Cd2MnZnTe4 (Cm)

Cd2MnZnTe4 was built from Cd2MnZnS4 (Cm; itself made from CdMnTe2 by substitution) by replacing S by Te.

Method
The geometry is from PBE (VASP, 520 eV cutoff) under symmetry constraints. Single-point runs followed with the hybrid HSEsol (VASP). Values from the machine-learned potential MACE-MPA-0 follow a separate relaxation.

Computing times, on virtual CPUs of a shared server
Method | k-points | One run
PBE (VASP) | 6×6×3 | not given
r2SCAN (GPAW) | 6×6×3 | 12 min on 8 CPUs
HSEsol (VASP) | 3×3×2 | not given
MACE-MPA-0 | n/a | under 1 s on 1 CPU
One run is the wall time to compute the 8-atom cell from scratch, at fixed geometry with those k-points, plus any analysis of its bands, orbitals and charges, which differs between methods.

Spin-orbit coupling is left out of the properties listed below, though the crystal holds Te. The formation energy's elemental references include antiferromagnetic fcc Mn. The spins were started parallel, and another order may lie lower.

Structure
The crystal is monoclinic (Cm). Its primitive cell in POSCAR format:
Cd2MnZnTe4
1.0
7.5395 -2.2781 0.0118
7.5395 2.2781 0.0118
-1.3788 0 7.7713
Te Mn Zn Cd
4 1 1 2
Direct
0.8062 0.8062 0.9396
0.069 0.069 0.6897
0.305 0.305 0.431
0.5706 0.5706 0.1905
0.2522 0.2522 0.7502
0.7509 0.7509 0.2497
0.9988 0.9988 0.001
0.4974 0.4974 0.4983

Stability
At 0 K, local-orbital PBEsol in the program SIESTA finds no imaginary vibration at the zone centre.

Properties
Band gap (eV): PBE gives 0.59, HSEsol gives 1.44
Formation energy (eV/atom): PBE gives −0.361, MACE-MPA-0 gives −0.397
Spin moment per atom (μB): PBE gives 0.63, HSEsol gives 0.62
Volume per atom (Å³): PBE gives 33.38, MACE-MPA-0 gives 34.08

In PBE the valence edge is mainly Te p; the conduction edge is mainly Te s and Cd s. Local-orbital PBEsol in the program SIESTA disagrees on the formation energy, giving −0.178 eV/atom.